Relaxed structures: In5As3Sb2

Biaxial strain was applied to In5As3Sb2 in the (001) plane. Positive strain is tensile. The atoms and the rest of the lattice relaxed, so that the only stress is the imposed one.

In5As3Sb2 (I-4m2), -0.8% biaxial strain in the (001) plane, relaxed in PBEsol (VASP):
{"group": "I-4m2", "cell": {"a": 4.405, "c": 31.44}, "sites": [["As", "2b", 0, 0, 0.5], ["As", "4e", 0, 0, 0.0944], ["In", "2d", 0, 0.5, 0.75], ["In", "4f", 0, 0.5, 0.1417], ["In", "4f", 0, 0.5, 0.5471], ["Sb", "4e", 0, 0, 0.3041]]}

In5As3Sb2 (I-4m2), -1.6% biaxial strain in the (001) plane, relaxed in PBEsol (VASP):
{"group": "I-4m2", "cell": {"a": 4.37, "c": 31.717}, "sites": [["As", "2a", 0, 0, 0], ["As", "4e", 0, 0, 0.4055], ["In", "2c", 0, 0.5, 0.25], ["In", "4f", 0, 0.5, 0.0472], ["In", "4f", 0, 0.5, 0.6418], ["Sb", "4e", 0, 0, 0.196]]}

In5As3Sb2 (I-4m2), -2.4% biaxial strain in the (001) plane, relaxed in PBEsol (VASP):
{"group": "I-4m2", "cell": {"a": 4.334, "c": 31.989}, "sites": [["As", "2a", 0, 0, 0], ["As", "4e", 0, 0, 0.4054], ["In", "2c", 0, 0.5, 0.25], ["In", "4f", 0, 0.5, 0.0472], ["In", "4f", 0, 0.5, 0.6419], ["Sb", "4e", 0, 0, 0.196]]}

In5As3Sb2 (I-4m2), -2.4% biaxial strain in the (001) plane, other dimensions held, relaxed in PBEsol (VASP):
{"group": "I-4m2", "cell": {"a": 4.334, "c": 31.161}, "sites": [["As", "2a", 0, 0, 0], ["As", "4e", 0, 0, 0.4057], ["In", "2c", 0, 0.5, 0.25], ["In", "4f", 0, 0.5, 0.0471], ["In", "4f", 0, 0.5, 0.6416], ["Sb", "4e", 0, 0, 0.1959]]}
